Relaxed structures: Ca2IrPtN2

In Ca2IrPtN2, every Ir atom was replaced by Pd or Sb. Each began in the structure of Ca2IrPtN2, and the atoms and the lattice relaxed within its symmetry.

Ca2IrPtN2 (Pmmm), relaxed in PBEsol (our DFT code):
{"group": "Pmmm", "cell": {"a": 3.7, "b": 3.762, "c": 7.037}, "sites": [["Ca", "2q", 0, 0, 0.2515], ["Ir", "1h", 0.5, 0.5, 0.5], ["N", "1b", 0.5, 0, 0], ["N", "1g", 0, 0.5, 0.5], ["Pt", "1f", 0.5, 0.5, 0]]}

Ca2IrPtN2 (Pmmm), relaxed in LDA (GPAW):
{"group": "Pmmm", "cell": {"a": 3.663, "b": 3.719, "c": 6.949}, "sites": [["Ca", "2q", 0, 0, 0.2515], ["Ir", "1h", 0.5, 0.5, 0.5], ["N", "1b", 0.5, 0, 0], ["N", "1g", 0, 0.5, 0.5], ["Pt", "1f", 0.5, 0.5, 0]]}

Ca2IrPtN2 (Pmmm), relaxed in revTPSS (VASP):
{"group": "Pmmm", "cell": {"a": 3.731, "b": 3.79, "c": 7.062}, "sites": [["Ca", "2q", 0, 0, 0.2512], ["Ir", "1h", 0.5, 0.5, 0.5], ["N", "1b", 0.5, 0, 0], ["N", "1g", 0, 0.5, 0.5], ["Pt", "1f", 0.5, 0.5, 0]]}

Ca2IrPtN2 (Pmmm), relaxed in mBEEF (VASP):
{"group": "Pmmm", "cell": {"a": 3.702, "b": 3.757, "c": 7.285}, "sites": [["Ca", "2q", 0, 0, 0.251], ["Ir", "1h", 0.5, 0.5, 0.5], ["N", "1b", 0.5, 0, 0], ["N", "1g", 0, 0.5, 0.5], ["Pt", "1f", 0.5, 0.5, 0]]}

Ca2PdPtN2 (Pmmm), relaxed in PBEsol (our DFT code):
{"group": "Pmmm", "cell": {"a": 3.737, "b": 3.816, "c": 6.878}, "sites": [["Ca", "2q", 0, 0, 0.2539], ["N", "1d", 0.5, 0, 0.5], ["N", "1e", 0, 0.5, 0], ["Pd", "1h", 0.5, 0.5, 0.5], ["Pt", "1f", 0.5, 0.5, 0]]}

Ca2PdPtN2 (Pmmm), relaxed in LDA (GPAW):
{"group": "Pmmm", "cell": {"a": 3.695, "b": 3.771, "c": 6.796}, "sites": [["Ca", "2q", 0, 0, 0.2536], ["N", "1d", 0.5, 0, 0.5], ["N", "1e", 0, 0.5, 0], ["Pd", "1h", 0.5, 0.5, 0.5], ["Pt", "1f", 0.5, 0.5, 0]]}

Ca2PdPtN2 (Pmmm), relaxed in revTPSS (VASP):
{"group": "Pmmm", "cell": {"a": 3.765, "b": 3.846, "c": 6.906}, "sites": [["Ca", "2q", 0, 0, 0.2536], ["N", "1d", 0.5, 0, 0.5], ["N", "1e", 0, 0.5, 0], ["Pd", "1h", 0.5, 0.5, 0.5], ["Pt", "1f", 0.5, 0.5, 0]]}

Ca2PdPtN2 (Pmmm), relaxed in mBEEF (VASP):
{"group": "Pmmm", "cell": {"a": 3.732, "b": 3.837, "c": 7.128}, "sites": [["Ca", "2q", 0, 0, 0.2553], ["N", "1d", 0.5, 0, 0.5], ["N", "1e", 0, 0.5, 0], ["Pd", "1h", 0.5, 0.5, 0.5], ["Pt", "1f", 0.5, 0.5, 0]]}

Ca2SbPtN2 (Pmmm), relaxed in PBEsol (our DFT code):
{"group": "Pmmm", "cell": {"a": 3.723, "b": 4.342, "c": 6.596}, "sites": [["Ca", "2q", 0, 0, 0.2482], ["N", "1d", 0.5, 0, 0.5], ["N", "1e", 0, 0.5, 0], ["Pt", "1f", 0.5, 0.5, 0], ["Sb", "1h", 0.5, 0.5, 0.5]]}

Ca2SbPtN2 (Pmmm), relaxed in mBEEF (VASP):
{"group": "Pmmm", "cell": {"a": 3.7, "b": 4.333, "c": 6.933}, "sites": [["Ca", "2q", 0, 0, 0.25], ["N", "1d", 0.5, 0, 0.5], ["N", "1e", 0, 0.5, 0], ["Pt", "1f", 0.5, 0.5, 0], ["Sb", "1h", 0.5, 0.5, 0.5]]}

Ca2SbPtN2 (Pmmm), relaxed in LDA (SIESTA):
{"group": "Pmmm", "cell": {"a": 3.728, "b": 4.37, "c": 6.373}, "sites": [["Ca", "2q", 0, 0, 0.2471], ["N", "1d", 0.5, 0, 0.5], ["N", "1e", 0, 0.5, 0], ["Pt", "1f", 0.5, 0.5, 0], ["Sb", "1h", 0.5, 0.5, 0.5]]}
